Relaxed structures: Na2Cu2CrTe4

In Na2Cu2CrTe4, every Na atom was replaced by Li, K, Ag or Cs. Each began in the structure of Na2Cu2CrTe4, and the atoms and the lattice relaxed within its symmetry.

Na2Cu2CrTe4 (C2/m), spin-polarized, relaxed in PBEsol:
{"group": "C2/m", "cell": {"a": 15.075, "b": 3.944, "c": 7.695, "beta": 112.24}, "sites": [["Cr", "2a", 0, 0, 0], ["Cu", "4i", 0.192, 0.5, 0.9818], ["Na", "4i", 0.1331, 0, 0.5784], ["Te", "4i", 0.0118, 0.5, 0.7649], ["Te", "4i", 0.1933, 0, 0.2004]]}

Li2Cu2CrTe4 (C2/m), spin-polarized, unstable to distortion according to a learned potential, relaxed in PBEsol:
{"group": "C2/m", "cell": {"a": 14.985, "b": 3.88, "c": 7.519, "beta": 119.75}, "sites": [["Cr", "2a", 0, 0, 0], ["Cu", "4i", 0.1891, 0.5, 0.9781], ["Li", "4i", 0.1246, 0, 0.6611], ["Te", "4i", 0.0074, 0.5, 0.2619], ["Te", "4i", 0.2105, 0, 0.2267]]}

K2Cu2CrTe4 (C2/m), spin-polarized, relaxed in PBEsol:
{"group": "C2/m", "cell": {"a": 15.269, "b": 4.01, "c": 8.141, "beta": 109.75}, "sites": [["Cr", "2a", 0, 0, 0], ["Cu", "4i", 0.1934, 0.5, 0.9841], ["K", "4i", 0.1324, 0, 0.5683], ["Te", "4i", 0.0183, 0.5, 0.786], ["Te", "4i", 0.1876, 0, 0.1809]]}

Ag2Cu2CrTe4 (C2/m), spin-polarized, unstable to distortion according to a learned potential, relaxed in PBEsol:
{"group": "C2/m", "cell": {"a": 14.357, "b": 3.944, "c": 7.64, "beta": 118.72}, "sites": [["Ag", "4i", 0.1096, 0, 0.5462], ["Cr", "2a", 0, 0, 0], ["Cu", "4i", 0.1892, 0.5, 0.3963], ["Te", "4i", 0.0188, 0.5, 0.7683], ["Te", "4i", 0.2175, 0, 0.1959]]}

Cs2Cu2CrTe4 (C2/m), spin-polarized, relaxed in PBEsol:
{"group": "C2/m", "cell": {"a": 15.472, "b": 4.071, "c": 8.661, "beta": 108.31}, "sites": [["Cr", "2a", 0, 0, 0], ["Cs", "4i", 0.1321, 0, 0.5639], ["Cu", "4i", 0.1949, 0.5, 0.9857], ["Te", "4i", 0.0224, 0.5, 0.8047], ["Te", "4i", 0.1834, 0, 0.1638]]}

Ag2Cu2CrTe4 (C2/m), held on the lattice of Na2Cu2CrTe4, spin-polarized, relaxed in r2SCAN:
{"group": "C2/m", "cell": {"a": 15.323, "b": 4.009, "c": 7.84, "beta": 113.14}, "sites": [["Ag", "4i", 0.1374, 0, 0.7319], ["Cr", "2a", 0, 0, 0], ["Cu", "4i", 0.1886, 0.5, 0.988], ["Te", "4i", 0.0033, 0.5, 0.7522], ["Te", "4i", 0.2006, 0, 0.2179]]}

Ag2Cu2CrTe4 (C2/m), held on the lattice of Na2Cu2CrTe4, spin-polarized, relaxed in PBEsol:
{"group": "C2/m", "cell": {"a": 15.074, "b": 3.944, "c": 7.695, "beta": 112.23}, "sites": [["Ag", "4i", 0.1364, 0, 0.7418], ["Cr", "2a", 0, 0, 0], ["Cu", "4i", 0.1871, 0.5, 0.9915], ["Te", "4i", 0.0003, 0.5, 0.748], ["Te", "4i", 0.1979, 0, 0.2224]]}
